Relaxed structures: MgTiO3

In MgTiO3, every Ti atom was replaced by Zr or Sn. Each began in the structure of MgTiO3, and the atoms and the lattice relaxed within its symmetry.

MgZrO3 (I4/mcm), held on the lattice of MgTiO3, relaxed in PBE (VASP):
{"group": "I4/mcm", "cell": {"a": 5.313, "c": 7.534}, "sites": [["Mg", "4b", 0, 0.5, 0.25], ["O", "4a", 0, 0, 0.25], ["O", "8h", 0.1516, 0.3484, 0], ["Zr", "4c", 0, 0, 0]]}
